Relaxed structures: BaSnO3

In BaSnO3, a fraction x of the Sn atoms was replaced by Zr. Every composition used one cell of 10 atoms with 2 of these sites, and the atoms and the lattice relaxed.

BaSnO3 (Pm-3m), relaxed in optPBE-vdW (VASP):
{"group": "Pm-3m", "cell": {"a": 4.184}, "sites": [["Ba", "1a", 0, 0, 0], ["O", "3c", 0, 0.5, 0.5], ["Sn", "1b", 0.5, 0.5, 0.5]]}

BaSnO3 (Pm-3m), relaxed in r2SCAN0 (VASP):
{"group": "Pm-3m", "cell": {"a": 4.105}, "sites": [["Ba", "1a", 0, 0, 0], ["O", "3c", 0, 0.5, 0.5], ["Sn", "1b", 0.5, 0.5, 0.5]]}

Ba2ZrSnO6 (Fm-3m), relaxed in optB86b-vdW (VASP):
{"group": "Fm-3m", "cell": {"a": 8.343}, "sites": [["Ba", "8c", 0.25, 0.25, 0.25], ["O", "24e", 0, 0, 0.2493], ["Sn", "4a", 0, 0, 0], ["Zr", "4b", 0, 0, 0.5]]}

Ba2ZrSnO6 (Fm-3m), relaxed in optPBE-vdW (VASP):
{"group": "Fm-3m", "cell": {"a": 8.411}, "sites": [["Ba", "8c", 0.25, 0.25, 0.25], ["O", "24e", 0, 0, 0.2495], ["Sn", "4a", 0, 0, 0], ["Zr", "4b", 0, 0, 0.5]]}

BaZrO3 (Pm-3m), relaxed in optB86b-vdW (VASP):
{"group": "Pm-3m", "cell": {"a": 4.203}, "sites": [["Ba", "1a", 0, 0, 0], ["O", "3c", 0, 0.5, 0.5], ["Zr", "1b", 0.5, 0.5, 0.5]]}

BaZrO3 (Pm-3m), relaxed in optPBE-vdW (VASP):
{"group": "Pm-3m", "cell": {"a": 4.234}, "sites": [["Ba", "1a", 0, 0, 0], ["O", "3c", 0, 0.5, 0.5], ["Zr", "1b", 0.5, 0.5, 0.5]]}

BaZrO3 (Pm-3m), relaxed in r2SCAN0 (VASP):
{"group": "Pm-3m", "cell": {"a": 4.185}, "sites": [["Ba", "1a", 0, 0, 0], ["O", "3c", 0, 0.5, 0.5], ["Zr", "1b", 0.5, 0.5, 0.5]]}
